Relaxed structures from a DFT study of interstitial C in MgF2 (P42/mnm)

They can include metastable forms and reference structures, such as a clean host or a free molecule. Learned potentials proposed many of the starting structures, and made any amorphous part.

A periodic cell (CF128Mg64, atomic moments summing to 1.2 μB), relaxed in r2SCAN:
193
Lattice="-9.2388 -9.2388 0 9.2388 -9.2388 0 0 -9.2388 12.1788" pbc="T T T"
F -1.659 -15.05 0.003
Mg 0.003 -13.871 -0.001
Mg 4.628 -13.843 0
F -3.221 -12.462 0.002
F 1.391 -12.444 0
F 3.217 -10.657 0
F -6.04 -10.61 0
F -1.394 -10.643 0
Mg 4.603 -9.257 0.001
Mg -4.61 -9.235 0.001
Mg 0.003 -9.24 0
F -3.214 -7.832 0
F 1.398 -7.838 0.001
F 5.991 -7.848 0.001
F -5.959 -5.994 0.001
F -1.409 -6.018 0
F 3.214 -6.019 0
Mg -0.008 -4.624 0
Mg 4.626 -4.63 0.002
F 1.388 -3.22 0.001
F -1.486 -1.526 0
Mg -0.164 -0.212 0.001
F -1.047 -17.698 1.544
Mg -2.354 -16.167 1.521
F 3.706 -12.959 1.545
F -5.533 -12.935 1.515
F -0.89 -12.94 1.536
Mg -6.932 -11.551 1.521
Mg -2.302 -11.555 1.52
Mg 2.299 -11.555 1.528
F -8.398 -10.226 1.535
F -3.704 -10.156 1.521
F 5.514 -10.168 1.527
F 0.91 -10.146 1.526
F -5.466 -8.298 1.549
F -0.912 -8.328 1.521
F 3.704 -8.335 1.522
Mg -2.309 -6.928 1.529
Mg 2.31 -6.928 1.518
F -3.713 -5.524 1.542
F 0.908 -5.53 1.52
F -0.927 -3.731 1.531
Mg 2.46 -16.076 1.624
F -3.768 -14.787 1.555
F 1.032 -14.663 1.584
Mg 6.889 -11.592 1.553
Mg -0.009 -18.478 3.044
F -1.374 -15.276 3.015
Mg -4.636 -13.845 3.046
F -7.829 -12.471 3.048
F -3.223 -12.455 3.041
F -6.024 -10.627 3.036
F -1.399 -10.637 3.045
F 3.22 -10.639 3.048
Mg 0 -9.236 3.044
Mg 4.614 -9.243 3.046
F 1.397 -7.838 3.039
F 3.205 -6.011 3.045
Mg 0.002 -4.622 3.046
F -3.245 -17.07 3.057
F 1.409 -17.056 3.051
F 3.277 -15.242 3.15
Mg 0.013 -13.843 3.058
Mg 4.638 -13.84 3.078
F 6.013 -12.463 3.077
F 1.397 -12.428 3.075
F 7.834 -10.668 3.059
Mg -4.6 -9.249 3.054
F -3.209 -7.84 3.058
F -1.396 -6.021 3.05
F 0.908 -19.379 4.565
F -0.913 -17.569 4.567
F 3.711 -17.572 4.572
Mg -2.306 -16.162 4.557
Mg 2.302 -16.179 4.606
F -3.7 -14.756 4.554
F 0.918 -14.765 4.581
F 5.55 -14.755 4.594
F -0.915 -12.953 4.57
F 8.329 -12.951 4.571
F -5.533 -12.936 4.564
F 3.718 -12.933 4.592
Mg -2.308 -11.551 4.56
Mg -6.933 -11.539 4.561
Mg 2.315 -11.535 4.581
Mg 6.934 -11.546 4.585
F -3.703 -10.15 4.575
F 0.913 -10.14 4.57
F 5.529 -10.149 4.57
F -0.91 -8.327 4.567
F 3.702 -8.333 4.567
Mg -2.303 -6.925 4.577
Mg 2.307 -6.93 4.554
F 0.909 -5.53 4.568
F 1.396 -21.686 6.082
F -1.396 -19.878 6.1
F 3.218 -19.865 6.078
Mg -4.615 -18.473 6.086
Mg -0.005 -18.476 6.091
Mg 4.624 -18.474 6.093
F -3.219 -17.072 6.082
F 1.394 -17.08 6.107
F 6.022 -17.074 6.097
F -6.015 -15.259 6.069
F -1.391 -15.26 6.078
F 3.223 -15.26 6.112
Mg -9.237 -13.854 6.087
Mg -4.616 -13.855 6.073
Mg 0.003 -13.855 6.092
Mg 4.624 -13.856 6.106
F -3.217 -12.454 6.079
F 6.021 -12.455 6.099
F 1.398 -12.449 6.097
F -1.394 -10.638 6.079
F 3.22 -10.628 6.1
Mg -0.002 -9.238 6.087
F 1.395 -7.841 6.072
F -1.39 -6.022 6.1
F -0.917 -22.194 7.609
Mg -2.309 -20.79 7.62
Mg 2.314 -20.77 7.598
F -3.704 -19.388 7.605
F 0.911 -19.377 7.608
F -5.529 -17.572 7.608
F -0.912 -17.565 7.612
F 3.702 -17.573 7.612
Mg -6.937 -16.178 7.574
Mg -2.304 -16.162 7.601
Mg 2.306 -16.17 7.626
Mg 6.935 -16.162 7.622
F -8.321 -14.764 7.597
F -3.687 -14.752 7.585
F 0.908 -14.771 7.611
F 5.541 -14.757 7.626
F -0.909 -12.953 7.607
F -5.521 -12.929 7.587
F 3.708 -12.938 7.617
Mg -2.303 -11.546 7.593
Mg 2.309 -11.539 7.618
F -3.709 -10.149 7.61
F 0.911 -10.139 7.615
F -0.912 -8.331 7.611
F -5.96 -15.241 9.028
Mg 0.016 -23.08 9.12
F -3.224 -21.694 9.138
F 1.395 -21.661 9.101
F -1.4 -19.877 9.136
F 3.221 -19.877 9.13
Mg -4.6 -18.486 9.126
Mg -0.001 -18.475 9.135
Mg 4.615 -18.48 9.134
F -7.831 -17.053 9.13
F -3.209 -17.078 9.12
F 1.397 -17.077 9.141
F 5.994 -17.067 9.119
F -1.396 -15.259 9.129
F 3.207 -15.252 9.135
Mg 0.003 -13.86 9.132
Mg -4.6 -13.838 9.1
Mg 4.604 -13.847 9.136
F -3.226 -12.462 9.102
F 1.41 -12.47 9.131
F -1.402 -10.672 9.118
F 3.215 -10.627 9.145
Mg -0.009 -9.24 9.135
F 7.871 -15.28 9.166
F 1.045 -23.888 10.592
F -0.891 -22.18 10.643
F 3.705 -22.198 10.634
F 8.181 -17.711 10.633
F -5.465 -17.534 10.632
Mg -2.31 -16.167 10.65
Mg -6.776 -16.072 10.555
F -3.715 -14.764 10.637
F 5.471 -14.788 10.629
F -0.928 -12.969 10.649
Mg -2.349 -11.591 10.624
F 0.84 -10.226 10.644
Mg -2.303 -20.796 10.66
Mg 2.299 -20.794 10.65
F -3.704 -19.394 10.659
F 0.911 -19.383 10.653
F 5.515 -19.406 10.653
F -0.911 -17.566 10.659
F 3.703 -17.575 10.658
Mg 2.31 -16.167 10.661
Mg 6.885 -16.169 10.659
F 0.909 -14.768 10.658
F 3.706 -12.936 10.668
Mg 2.307 -11.552 10.659
C 1.334 -26.305 12.178
F 0.201 -25.535 12.158
F 5.989 -21.72 12.177

A periodic cell (CF128Mg64, charge -2), relaxed in r2SCAN:
193
Lattice="-9.2388 -9.2388 0 9.2388 -9.2388 0 0 -9.2388 12.1788" pbc="T T T"
F -2.013 -14.77 0.017
Mg -0.005 -14.068 -0.001
Mg -4.532 -13.921 0.002
F 1.374 -12.464 0.004
F -3.252 -12.418 0.001
F -6.038 -10.635 0.001
F -1.393 -10.631 0.001
F 3.205 -10.637 0.003
Mg -4.644 -9.216 0.001
Mg 0.006 -9.245 0.003
Mg 4.628 -9.248 0.002
F -3.183 -7.856 0.003
F 1.403 -7.842 0.002
F 5.992 -7.827 0.003
F -1.385 -6.039 0.003
F 3.217 -6.019 0.002
F -5.883 -5.935 0.009
Mg -4.58 -4.587 0.002
Mg -0.004 -4.629 0.004
F 1.44 -3.305 0.003
F -3.209 -3.227 0.001
F -1.465 -1.495 0.005
Mg -0.101 -0.123 0
Mg 2.299 -16.17 1.502
Mg -2.279 -16.14 1.482
F -5.514 -12.947 1.513
F -0.885 -12.929 1.544
F 3.743 -12.911 1.547
Mg -6.938 -11.572 1.517
Mg -2.296 -11.567 1.513
Mg 2.289 -11.578 1.52
F -3.693 -10.163 1.526
F 5.506 -10.174 1.534
F 0.913 -10.145 1.531
F -0.896 -8.329 1.533
F 3.698 -8.338 1.523
Mg -2.309 -6.939 1.531
Mg 2.322 -6.927 1.524
F 0.897 -5.558 1.528
F -3.652 -5.503 1.547
F -0.918 -3.744 1.541
F -1.18 -17.765 1.625
F -3.835 -14.849 1.629
F 1.05 -14.594 1.644
Mg 6.927 -11.56 1.556
F -8.491 -10.428 1.612
F -5.424 -8.299 1.564
Mg 0.015 -18.47 2.983
F -1.377 -15.252 3.029
Mg 4.619 -13.87 3.046
F -3.218 -12.466 3.048
F -6.019 -10.644 3.041
F 3.219 -10.623 3.048
Mg -4.606 -9.242 3.048
Mg 4.627 -9.229 3.043
F 1.399 -7.848 3.045
F -3.268 -17.041 3.068
F 3.263 -15.27 3.082
Mg -4.651 -13.848 3.065
Mg 0.017 -13.825 3.059
F -7.781 -12.543 3.077
F 6.014 -12.474 3.076
F 1.388 -12.395 3.096
F 7.819 -10.682 3.103
F -1.399 -10.639 3.052
Mg 0.005 -9.248 3.058
F -3.18 -7.856 3.075
F -1.382 -6.036 3.061
F 3.175 -6.004 3.074
Mg 0.008 -4.63 3.055
F 1.396 -17.086 3.179
Mg -2.304 -16.168 4.538
F 0.897 -19.41 4.564
F -0.928 -17.58 4.566
F 3.741 -17.566 4.588
Mg 2.328 -16.16 4.576
F -3.705 -14.756 4.58
F 5.55 -14.766 4.581
F 0.932 -14.741 4.594
F 8.327 -12.963 4.579
F -5.521 -12.93 4.591
F -0.914 -12.946 4.583
F 3.719 -12.942 4.578
Mg -2.31 -11.554 4.561
Mg 6.927 -11.555 4.587
Mg -6.934 -11.54 4.559
Mg 2.326 -11.527 4.58
F -3.704 -10.157 4.576
F 5.519 -10.156 4.577
F 0.918 -10.134 4.592
F -0.897 -8.331 4.586
F 3.698 -8.336 4.573
Mg -2.294 -6.931 4.589
Mg 2.3 -6.941 4.572
F 0.897 -5.551 4.584
F 1.406 -21.686 6.087
F -1.403 -19.88 6.106
Mg -4.61 -18.471 6.087
Mg 0 -18.476 6.058
F -3.212 -17.075 6.079
F 1.405 -17.081 6.095
F 6.031 -17.076 6.107
F -6.01 -15.255 6.073
F -1.393 -15.26 6.073
F 3.231 -15.26 6.107
F 7.847 -15.26 6.112
Mg -9.232 -13.854 6.091
Mg -4.614 -13.86 6.095
Mg 0.009 -13.858 6.09
Mg 4.627 -13.863 6.088
F -3.217 -12.462 6.084
F 1.408 -12.454 6.096
F 6.018 -12.459 6.099
F -6.012 -10.63 6.079
F -1.401 -10.645 6.077
F 3.228 -10.632 6.103
Mg -4.607 -9.233 6.096
Mg 0.001 -9.24 6.125
F 1.404 -7.841 6.084
F -0.918 -22.184 7.599
Mg -2.311 -20.791 7.622
Mg 2.327 -20.762 7.603
F -3.704 -19.393 7.607
F 0.918 -19.368 7.589
F -5.502 -17.565 7.593
F -0.899 -17.569 7.599
F 3.703 -17.577 7.612
Mg -6.912 -16.156 7.602
Mg -2.297 -16.168 7.595
Mg 2.304 -16.182 7.609
F -3.69 -14.764 7.601
F 0.898 -14.794 7.598
F 5.539 -14.756 7.604
F -8.306 -14.736 7.586
F -0.908 -12.969 7.605
F -5.521 -12.939 7.605
F 3.721 -12.935 7.593
Mg -2.308 -11.559 7.596
Mg 2.309 -11.545 7.622
F -3.716 -10.159 7.606
F 0.903 -10.175 7.617
F -0.925 -8.345 7.618
Mg 6.94 -16.169 7.651
F -7.843 -17.082 8.998
Mg 0.021 -23.061 9.121
F -3.221 -21.701 9.134
F 1.385 -21.625 9.085
F -1.398 -19.876 9.131
F 3.221 -19.86 9.136
Mg -4.606 -18.48 9.133
Mg 0.006 -18.486 9.125
Mg 4.637 -18.47 9.141
F -3.18 -17.094 9.109
F 1.402 -17.088 9.137
F 5.976 -17.039 9.121
F -5.972 -15.27 9.094
F -1.381 -15.275 9.123
F 3.181 -15.249 9.109
Mg -4.618 -13.868 9.137
Mg 0.013 -13.874 9.131
Mg 4.594 -13.854 9.121
F -3.222 -12.476 9.109
F 1.461 -12.546 9.103
F -1.412 -10.689 9.077
F 3.223 -10.645 9.14
F 7.872 -15.254 9.159
Mg 0.021 -9.235 9.2
F 1.072 -23.816 10.532
F -0.888 -22.174 10.639
F 3.742 -22.151 10.636
F 8.052 -17.789 10.555
F -5.417 -17.533 10.616
F 5.419 -14.847 10.558
F -3.654 -14.743 10.637
F -0.916 -12.985 10.644
Mg -2.306 -11.559 10.627
F 0.749 -10.438 10.569
Mg -2.295 -20.806 10.668
Mg 2.289 -20.816 10.663
F -3.692 -19.4 10.655
F 0.914 -19.382 10.653
F 5.508 -19.414 10.651
F -0.896 -17.568 10.651
F 3.7 -17.577 10.66
Mg -6.932 -16.166 10.669
Mg -2.31 -16.178 10.653
Mg 2.324 -16.166 10.658
Mg 6.989 -16.141 10.718
F 0.899 -14.798 10.658
F 3.729 -12.951 10.671
Mg 2.304 -11.576 10.664
F -0.21 -25.298 12.142
C 1.298 -26.408 12.168

A periodic cell (CF128Mg64, charge -4), relaxed in r2SCAN:
193
Lattice="-9.2388 -9.2388 0 9.2388 -9.2388 0 0 -9.2388 12.1788" pbc="T T T"
F 3.202 -15.229 0.044
Mg 0.056 -13.919 0.037
F 6.018 -12.461 0.007
F -3.212 -12.447 0.004
F 1.405 -12.44 0.007
F 3.227 -10.657 0.022
Mg 4.638 -9.259 0.009
Mg 0.021 -9.24 0.009
F 1.414 -7.865 0.001
F 5.993 -7.864 0.047
F -1.43 -6.089 0.018
Mg -0.045 -4.693 0.008
Mg 4.69 -4.723 0.015
F -1.373 -15.237 0.077
F -1.298 -10.687 0.061
F 7.773 -10.608 0.101
F -3.216 -7.874 0.102
F 3.262 -6.123 0.082
F -5.974 -10.767 0.181
F 1.377 -3.377 0.158
F 0.965 -16.59 0.374
Mg -2.274 -16.216 1.506
F -0.928 -12.953 1.543
F 3.705 -12.958 1.534
Mg 2.307 -11.56 1.534
Mg 6.925 -11.557 1.53
Mg -2.331 -11.549 1.513
F -8.3 -10.16 1.531
F -3.708 -10.14 1.521
F 0.94 -10.135 1.539
F -5.595 -8.329 1.494
F -0.894 -8.346 1.545
Mg -2.323 -6.963 1.547
Mg 2.306 -6.975 1.534
F -3.705 -5.529 1.535
F -0.949 -3.77 1.544
F -0.998 -17.671 1.597
Mg 2.293 -16.09 1.586
F -3.664 -14.8 1.594
F -5.521 -13.035 1.575
Mg -6.935 -11.621 1.566
F 5.504 -10.181 1.562
F 3.692 -8.381 1.552
F 0.873 -5.609 1.555
F 1.047 -14.528 1.666
Mg 0.013 -18.499 3.013
F -3.233 -17.077 3.048
F -1.364 -15.282 3.044
Mg 4.625 -13.857 3.046
F -3.23 -12.462 3.048
F -1.401 -10.659 3.039
F 3.226 -10.656 3.042
Mg -4.655 -9.242 2.992
Mg -0.012 -4.654 3.045
F 1.383 -17.06 3.092
F 3.256 -15.277 3.092
Mg -4.608 -13.892 3.058
Mg -0.031 -13.813 3.082
F -7.85 -12.495 3.086
F 6.016 -12.46 3.053
F 1.347 -12.386 3.072
F -6.017 -10.68 3.068
F 7.87 -10.693 3.07
Mg 0 -9.262 3.064
Mg 4.623 -9.254 3.067
F 1.401 -7.863 3.057
F -3.247 -7.847 3.06
F 3.224 -6.053 3.057
F -1.405 -6.049 3.051
F 0.944 -19.389 4.548
F 3.671 -17.61 4.535
Mg -2.291 -16.189 4.537
F 5.562 -14.761 4.517
F 3.703 -12.978 4.537
F -3.739 -10.155 4.532
F -0.923 -8.335 4.529
F -0.892 -17.595 4.559
Mg 2.296 -16.181 4.587
F -3.682 -14.764 4.57
F 0.897 -14.767 4.574
F -5.515 -12.953 4.566
F -0.969 -12.973 4.583
F 8.333 -12.967 4.552
Mg -6.92 -11.563 4.575
Mg 2.297 -11.554 4.571
Mg 6.937 -11.558 4.574
Mg -2.336 -11.541 4.563
F 0.893 -10.135 4.572
F 5.565 -10.144 4.558
F 3.726 -8.327 4.56
Mg 2.314 -6.954 4.571
Mg -2.313 -6.946 4.59
F 0.922 -5.537 4.551
F -1.292 -19.93 6.046
F -3.196 -17.08 6.012
F 5.957 -17.073 6.036
F 3.247 -15.331 6.042
F -6.027 -15.186 6.025
F 1.332 -12.475 6.019
F -1.441 -10.65 6.035
F 3.226 -10.633 5.953
F -1.38 -5.987 6.022
Mg 0.036 -18.485 6.077
Mg 4.608 -18.473 6.074
F 1.421 -17.103 6.097
F -1.409 -15.292 6.061
Mg -4.596 -13.855 6.094
Mg -0.022 -13.878 6.109
Mg 4.667 -13.924 6.085
F -7.832 -12.453 6.08
F -3.244 -12.446 6.079
F 6.038 -12.436 6.079
F -6.018 -10.656 6.081
Mg 4.611 -9.269 6.128
Mg -0.047 -9.206 6.143
F 1.427 -7.82 6.074
Mg 0.004 -4.627 6.081
F 3.583 -13.087 7.386
F -1.01 -8.224 7.405
F -3.454 -19.269 7.487
F -5.377 -17.35 7.501
F 5.634 -14.777 7.458
F 0.808 -10.213 7.51
F -0.861 -22.175 7.599
Mg -2.239 -20.769 7.597
Mg 2.328 -20.794 7.618
F 0.945 -19.389 7.605
F -0.884 -17.591 7.583
F 3.691 -17.608 7.607
Mg -2.33 -16.225 7.579
Mg -6.867 -16.096 7.581
Mg 2.359 -16.133 7.639
Mg 6.921 -16.144 7.634
F 0.817 -14.897 7.563
F -3.706 -14.783 7.597
F -8.277 -14.701 7.572
F -1.01 -13.048 7.586
F -5.52 -12.949 7.603
Mg 2.26 -11.573 7.585
Mg -2.296 -11.529 7.622
F -3.756 -10.175 7.571
F -7.817 -16.944 8.99
F 1.283 -12.743 9.048
Mg 0.022 -23.12 9.138
F -3.083 -21.661 9.14
F 1.413 -21.684 9.135
F -1.278 -19.905 9.131
F 3.233 -19.89 9.137
Mg -4.609 -18.52 9.122
Mg 0.027 -18.462 9.136
Mg 4.661 -18.483 9.136
F -3.153 -17.131 9.08
F 1.405 -17.105 9.145
F 6.003 -17.078 9.138
F -1.45 -15.352 9.145
F 3.172 -15.287 9.134
F -6.031 -15.169 9.137
F 7.88 -15.241 9.135
Mg -0.092 -13.978 9.139
Mg 4.236 -12.559 9.149
F -3.245 -12.482 9.142
F -1.508 -10.662 9.079
Mg -4.599 -13.865 9.15
C 3.227 -10.736 9.207
Mg 1.435 -9.617 9.332
F 0.969 -23.969 10.647
Mg 2.378 -16.132 10.646
Mg -2.181 -11.475 10.644
F -0.843 -22.191 10.692
F 3.714 -22.183 10.676
Mg -2.222 -20.776 10.684
Mg 2.326 -20.789 10.664
F 0.944 -19.382 10.667
F 5.517 -19.417 10.678
F -0.907 -17.599 10.676
F 3.702 -17.617 10.67
F -5.186 -17.226 10.659
Mg -2.4 -16.277 10.679
Mg -6.956 -16.246 10.708
Mg 6.97 -16.189 10.652
F 0.848 -14.874 10.705
F -3.698 -14.781 10.673
F -0.996 -13.074 10.689
F 0.49 -10.73 10.748
F -3.417 -19.253 10.763
F 8.295 -17.526 10.792
F 5.663 -14.822 10.826
Mg 2.232 -11.701 10.755
F 3.569 -13.188 10.871
F -7.421 -18.091 11.13
Mg -4.721 -18.534 12.06
Mg -9.143 -18.444 12.088
Mg -4.607 -13.868 12.175

A periodic cell (CF128Mg64, charge -3, atomic moments summing to 0.5 μB), relaxed in r2SCAN:
193
Lattice="-9.2388 -9.2388 0 9.2388 -9.2388 0 0 -9.2388 12.1788" pbc="T T T"
F 3.217 -15.248 0.037
Mg -4.543 -13.955 0.034
Mg 0.048 -13.902 0.025
F -3.219 -12.436 0.003
F 1.403 -12.434 0.002
F -1.332 -10.656 0.046
F 3.232 -10.648 0.014
Mg 4.645 -9.251 0.001
Mg 0.024 -9.233 0.008
F 5.997 -7.841 0.035
F -1.431 -6.091 0.014
Mg -0.059 -4.7 0.021
F -1.371 -15.24 0.066
F -5.986 -10.764 0.06
F 7.779 -10.594 0.097
F -3.21 -7.884 0.086
F 3.265 -6.106 0.074
F 1.363 -3.378 0.164
F 1.025 -16.621 0.333
Mg -2.274 -16.206 1.509
F 3.709 -12.953 1.528
F -0.929 -12.941 1.528
Mg -6.914 -11.594 1.537
Mg 2.311 -11.555 1.532
Mg 6.924 -11.555 1.522
Mg -2.33 -11.543 1.518
F -8.286 -10.145 1.516
F -3.724 -10.144 1.529
F 0.936 -10.136 1.534
F 3.696 -8.371 1.541
F -5.593 -8.335 1.504
F -0.893 -8.341 1.544
Mg -2.321 -6.957 1.547
Mg 2.309 -6.969 1.531
F -3.705 -5.529 1.532
F -0.951 -3.766 1.544
F -0.977 -17.649 1.583
Mg 2.302 -16.08 1.59
F -3.661 -14.791 1.595
F 1.029 -14.549 1.643
F -5.508 -13.007 1.567
F 5.506 -10.175 1.552
F 0.871 -5.609 1.555
Mg 0.018 -18.492 3.015
F -3.231 -17.08 3.047
F -1.37 -15.273 3.045
Mg 4.627 -13.848 3.042
F 6.019 -12.454 3.05
F -1.405 -10.651 3.041
Mg -4.65 -9.232 3.017
Mg -0.005 -4.641 3.047
F 1.389 -17.053 3.086
F 3.253 -15.262 3.096
Mg -4.612 -13.882 3.063
Mg -0.03 -13.807 3.072
F -7.841 -12.48 3.065
F -3.232 -12.453 3.051
F 1.359 -12.386 3.076
F -6.013 -10.665 3.052
F 7.868 -10.677 3.059
F 3.225 -10.65 3.052
Mg 0.004 -9.26 3.063
Mg 4.623 -9.25 3.052
F 1.404 -7.862 3.053
F -3.244 -7.841 3.058
F -1.403 -6.042 3.05
F 3.224 -6.048 3.054
F 0.941 -19.383 4.55
F 3.674 -17.594 4.547
Mg -2.298 -16.188 4.538
F 5.559 -14.756 4.517
F 3.714 -12.954 4.546
F -3.736 -10.144 4.545
F -0.923 -8.332 4.531
F -0.893 -17.586 4.558
Mg 2.293 -16.171 4.589
F -3.688 -14.765 4.572
F 0.891 -14.766 4.568
F -5.52 -12.95 4.569
F -0.971 -12.968 4.576
F 8.34 -12.952 4.555
Mg -6.921 -11.556 4.566
Mg -2.337 -11.535 4.568
Mg 2.305 -11.54 4.583
Mg 6.943 -11.55 4.566
F 5.545 -10.153 4.557
F 0.9 -10.13 4.583
F 3.714 -8.339 4.557
Mg -2.309 -6.938 4.587
Mg 2.309 -6.95 4.567
F 0.922 -5.53 4.556
F -3.208 -17.089 6.026
F 5.957 -17.052 6.045
F -6.013 -15.21 6.031
F 1.323 -12.489 6.019
F -1.428 -10.651 6.047
F -1.395 -5.976 6.035
F -1.319 -19.901 6.051
Mg 0.037 -18.475 6.077
Mg 4.608 -18.463 6.083
F 1.423 -17.09 6.106
F -1.419 -15.295 6.065
F 3.239 -15.296 6.052
Mg -4.602 -13.855 6.095
Mg -0.042 -13.89 6.092
Mg 4.677 -13.913 6.072
F -7.833 -12.447 6.078
F -3.246 -12.448 6.081
F 6.042 -12.433 6.08
F -6.02 -10.644 6.081
F 3.206 -10.646 6.055
Mg 4.611 -9.262 6.099
Mg -0.056 -9.195 6.135
F 1.424 -7.822 6.075
Mg 0.002 -4.619 6.084
F 3.592 -13.021 7.37
F -1.005 -8.226 7.424
F -3.539 -19.309 7.512
F -5.42 -17.423 7.523
F 5.603 -14.75 7.496
F 0.844 -10.218 7.498
F -0.867 -22.163 7.605
Mg -2.241 -20.759 7.596
Mg 2.327 -20.789 7.616
F 0.942 -19.383 7.607
F -0.886 -17.584 7.589
F 3.7 -17.581 7.617
Mg -2.332 -16.221 7.579
Mg -6.873 -16.096 7.58
Mg 2.364 -16.119 7.641
Mg 6.914 -16.134 7.632
F 0.821 -14.881 7.563
F -3.71 -14.789 7.6
F -8.278 -14.699 7.574
F -5.527 -12.955 7.607
F -1.001 -13.045 7.588
Mg 2.189 -11.644 7.584
Mg -2.31 -11.535 7.618
F -3.753 -10.167 7.575
F -7.825 -16.961 8.978
F 1.29 -12.755 9.046
Mg 0.021 -23.115 9.137
F 1.41 -21.681 9.136
F -3.12 -21.638 9.136
F -1.309 -19.881 9.135
F 3.237 -19.881 9.135
Mg -4.599 -18.496 9.118
Mg 0.035 -18.456 9.135
Mg 4.666 -18.477 9.136
F -3.162 -17.134 9.088
F 1.421 -17.083 9.145
F 6.002 -17.064 9.14
F -1.454 -15.356 9.142
F -6.024 -15.207 9.143
F 3.159 -15.193 9.134
F 7.874 -15.234 9.13
Mg -0.109 -13.992 9.134
F -3.242 -12.481 9.142
F -1.47 -10.671 9.056
Mg -4.608 -13.871 9.152
Mg 4.243 -12.775 9.159
C 3.213 -10.77 9.209
Mg 1.263 -9.614 9.324
F 0.96 -23.975 10.646
Mg 6.968 -16.175 10.648
Mg 2.382 -16.12 10.646
Mg -2.172 -11.469 10.639
F -0.857 -22.178 10.683
F 3.712 -22.185 10.671
Mg -2.234 -20.768 10.682
Mg 2.329 -20.785 10.66
F 0.94 -19.379 10.664
F 5.532 -19.408 10.669
F -3.528 -19.309 10.737
F -0.906 -17.591 10.671
F 3.709 -17.596 10.661
F -5.233 -17.31 10.661
Mg -6.985 -16.273 10.724
Mg -2.386 -16.263 10.677
F -3.703 -14.793 10.669
F 0.858 -14.85 10.702
F -0.99 -13.077 10.682
Mg 2.128 -11.786 10.725
F 0.45 -10.785 10.718
F 8.31 -17.531 10.764
F 5.646 -14.776 10.792
F 3.554 -13.146 10.906
F -7.459 -18.165 11.071
Mg -4.687 -18.512 12.123
Mg -9.161 -18.433 12.107
F 1.418 -17.092 12.172
Mg -4.606 -13.866 12.169
F -3.215 -12.462 12.175
